Computed properties of TiMoSi (P3m1)

TiMoSi was modelled from TiMoC (P3m1; itself made from Nb2C by substitution) by replacing C by Si.

Structure relaxed by PBEsol in the program Quantum ESPRESSO.

Computing times, on virtual CPUs of a shared server
Method | k-points | One run
PBEsol (Quantum ESPRESSO) | 13×13×7 | 1.7 min on 2 CPUs
TPSS (VASP) | 13×13×7 | not given
One run is the wall time to compute the 3-atom cell from scratch, at fixed geometry with those k-points, plus any analysis of its bands, orbitals and charges, which differs between methods.

A machine-learned potential finds that this structure, once disturbed, distorts and gains at least 204 meV per atom. The plasma energy is the unscreened one, from the bands' slopes on the Fermi surface, which was sampled on a fine grid of its own, and not on the k-mesh. It is not the plasmon's energy, which is shifted by transitions between bands. Among metals that have been measured, Drude fits to optical data mostly come within 10% of such values for simple and noble metals. They are up to about 40% lower for transition metals and their compounds, and lower still for strongly correlated ones. The mean over directions is a root mean square. The product ρλ of resistivity and mean free path follows from the Fermi surface alone, which was sampled on a fine grid of its own, and not on the k-mesh. It assumes one mean free path λ for all electrons, and gives neither ρ nor λ by itself. The smaller it is, the less resistivity a thin film's or wire's surfaces add. As a guide to real films it is rough: among metals that have been measured, fits to resistivity against thickness match it for some, and are larger for most, at times tenfold. The mean over directions is a harmonic one, and can be far from the value in any one direction: here the values in the basal plane and along c differ by a factor of up to 1.5.

data_TiMoSi
_symmetry_space_group_name_H-M 'P3m1'
_symmetry_Int_Tables_number 156
_cell_length_a 3.095
_cell_length_b 3.095
_cell_length_c 5.618
_cell_angle_alpha 90
_cell_angle_beta 90
_cell_angle_gamma 120
loop_
_atom_site_label
_atom_site_fract_x
_atom_site_fract_y
_atom_site_fract_z
Si1 0 0 0.9891
Ti1 0.3333 0.6667 0.3302
Mo1 0.6667 0.3333 0.6807

Property | PBEsol
Formation energy (eV/atom) | −0.103
Volume per atom (Å³) | 15.54
Drude plasma energy (mean over directions), in eV | 3.82
Resistivity times mean free path, ρλ (mean over directions), in 10⁻¹⁶ Ω m² | 14.5

It has no band gap in PBEsol, and the states at the Fermi level are mainly Mo d and Ti d. The machine-learned potential SevenNet-l3i5 has no result, as it relaxes the crystal to another structure.